Relaxed structures: RuCoSi2Sb2

One point defect at a time was put into RuCoSi2Sb2: Ru vacancy; Ru-on-Sb antisite (next to 1 Co, 3 Ru and 6 Si). The perfect cell has 24 atoms. Its lattice was held, and the atoms relaxed.

A neutral Ru vacancy in RuCoSi2Sb2 (R3m), 24-atom cell, relaxed in PBEsol (VASP):
23
Lattice="-4.1602 7.2057 0 -4.1602 -7.2057 0 4.1602 -2.4019 6.8556" pbc="T T T"
Co -6.255 -3.518 0.067
Co -4.094 7.143 0.072
Si -4.325 -4.904 0.812
Si -6.463 -1.334 0.815
Si -1.998 -0.641 0.95
Si -3.636 2.196 0.947
Sb -2.191 -3.667 2.207
Sb -4.471 -0.177 2.389
Sb 0.182 -0.103 2.717
Sb -2.072 3.806 2.713
Ru -2.181 -1.253 3.333
Ru -4.253 2.348 3.335
Ru -0.022 2.385 3.648
Si -0.175 -2.502 4.237
Si -2.233 1.111 4.228
Si -2.103 -5.586 4.548
Si -3.814 -2.634 4.547
Sb 2.32 -1.065 5.48
Sb 0.014 -4.626 6.086
Sb -1.921 -1.287 6.085
Sb -0.329 2.209 6.265
Co 1.693 -6.234 6.628
Co 0.406 -2.168 6.648

A neutral Ru-on-Sb antisite (next to 1 Co, 3 Ru and 6 Si) in RuCoSi2Sb2 (R3m), 24-atom cell, relaxed in PBEsol (VASP):
{"group": "R3m", "cell": {"a": 8.32, "c": 20.567}, "sites": [["Co", "3a", 0, 0, 0.9965], ["Co", "9b", 0.17, 0.3401, 0.3335], ["Ru", "3a", 0, 0, 0.4883], ["Ru", "3a", 0, 0, 0.8798], ["Ru", "9b", 0.0156, 0.5078, 0.5032], ["Sb", "3a", 0, 0, 0.3635], ["Sb", "9b", 0.1686, 0.3372, 0.7086], ["Sb", "9b", 0.1694, 0.3388, 0.2115], ["Si", "3a", 0, 0, 0.1281], ["Si", "3a", 0, 0, 0.6304], ["Si", "9b", 0.021, 0.5105, 0.6233], ["Si", "9b", 0.1695, 0.339, 0.4578]]}
